Relaxed structures: K2TaNbO6

In K2TaNbO6, one Ta atom in 4 was replaced by Ti or Zr. All runs used one cell of 40 atoms, in which the atoms and the lattice relaxed.

Ti substituting for Ta in K2TaNbO6 (P4/mmm), 1 in 4, relaxed in LDA (VASP):
{"group": "I4/mmm", "cell": {"a": 7.902, "c": 15.804}, "sites": [["K", "16m", 0.2482, 0.2482, 0.1242], ["Nb", "4d", 0, 0.5, 0.25], ["Nb", "4e", 0, 0, 0.2476], ["O", "4e", 0, 0, 0.125], ["O", "4e", 0, 0, 0.3748], ["O", "8g", 0, 0.5, 0.1254], ["O", "8i", 0, 0.2491, 0], ["O", "8j", 0, 0.2499, 0.5], ["O", "16n", 0, 0.2503, 0.2501], ["Ta", "2b", 0, 0, 0.5], ["Ta", "4c", 0, 0.5, 0], ["Ti", "2a", 0, 0, 0]]}

Zr substituting for Ta in K2TaNbO6 (P4/mmm), 1 in 4, relaxed in LDA (VASP):
{"group": "I4/mmm", "cell": {"a": 7.964, "c": 15.929}, "sites": [["K", "16m", 0.2496, 0.2496, 0.1254], ["Nb", "4d", 0, 0.5, 0.25], ["Nb", "4e", 0, 0, 0.2505], ["O", "4e", 0, 0, 0.1309], ["O", "4e", 0, 0, 0.3762], ["O", "8g", 0, 0.5, 0.1258], ["O", "8i", 0, 0.257, 0], ["O", "8j", 0, 0.2494, 0.5], ["O", "16n", 0, 0.2506, 0.2522], ["Ta", "2b", 0, 0, 0.5], ["Ta", "4c", 0, 0.5, 0], ["Zr", "2a", 0, 0, 0]]}
